Relaxed structures: YTaO4

Biaxial strain was applied to YTaO4 in the (010) plane. Positive strain is tensile. Indices refer to the conventional cell of the ordered crystal (P2/c). The atoms and the rest of the lattice relaxed, so that the only stress is the imposed one.

YTaO4 (P2/c), -1.2% biaxial strain in the (010) plane, relaxed in PBEsol (VASP):
{"group": "P2/c", "cell": {"a": 5.044, "b": 5.486, "c": 5.223, "beta": 96.73}, "sites": [["O", "4g", 0.2343, 0.0619, 0.5053], ["O", "4g", 0.2504, 0.4182, 0.9018], ["Ta", "2e", 0, 0.1937, 0.75], ["Y", "2f", 0.5, 0.2667, 0.25]]}

YTaO4 (P2/c), +1.2% biaxial strain in the (010) plane, relaxed in PBEsol (VASP):
{"group": "P2/c", "cell": {"a": 5.166, "b": 5.36, "c": 5.35, "beta": 96.73}, "sites": [["O", "4g", 0.2322, 0.0594, 0.5114], ["O", "4g", 0.2501, 0.4212, 0.8992], ["Ta", "2e", 0, 0.1952, 0.75], ["Y", "2f", 0.5, 0.2651, 0.25]]}

YTaO4 (P2/c), +2.4% biaxial strain in the (010) plane, relaxed in PBEsol (VASP):
{"group": "P2/c", "cell": {"a": 5.227, "b": 5.3, "c": 5.414, "beta": 96.73}, "sites": [["O", "4g", 0.2313, 0.0567, 0.5156], ["O", "4g", 0.2497, 0.4235, 0.8968], ["Ta", "2e", 0, 0.1959, 0.75], ["Y", "2f", 0.5, 0.2644, 0.25]]}

YTaO4 (P2/c), +2.4% biaxial strain in the (010) plane, other dimensions held, relaxed in PBEsol (VASP):
{"group": "P2/c", "cell": {"a": 5.227, "b": 5.422, "c": 5.414, "beta": 96.73}, "sites": [["O", "4g", 0.2287, 0.0628, 0.5069], ["O", "4g", 0.2513, 0.4146, 0.8952], ["Ta", "2e", 0, 0.1916, 0.75], ["Y", "2f", 0.5, 0.2678, 0.25]]}
